Relaxed structures: TiTe2

In TiTe2, a fraction x of the Ti atoms was replaced by Hf. Every composition used one cell of 9 atoms with 3 of these sites, and the atoms and the lattice relaxed.

TiTe2 (P-3m1), relaxed in r2SCAN+D3(BJ) (VASP):
{"group": "P-3m1", "cell": {"a": 3.787, "c": 6.519}, "sites": [["Te", "2d", "1/3", "2/3", 0.2588], ["Ti", "1a", 0, 0, 0]]}

TiTe2 (P-3m1), relaxed in rev-vdW-DF2 (VASP):
{"group": "P-3m1", "cell": {"a": 3.762, "c": 6.482}, "sites": [["Te", "2d", "1/3", "2/3", 0.7356], ["Ti", "1a", 0, 0, 0]]}

HfTi2Te6 (P-31m), relaxed in rev-vdW-DF2 (VASP):
{"group": "P-31m", "cell": {"a": 6.62, "c": 6.549}, "sites": [["Hf", "1a", 0, 0, 0], ["Te", "6k", 0, 0.3417, 0.265], ["Ti", "2c", "1/3", "2/3", 0]]}

Hf2TiTe6 (P-31m), relaxed in rev-vdW-DF2 (VASP):
{"group": "P-31m", "cell": {"a": 6.721, "c": 6.612}, "sites": [["Hf", "2c", "1/3", "2/3", 0], ["Te", "6k", 0, 0.3255, 0.2656], ["Ti", "1a", 0, 0, 0]]}
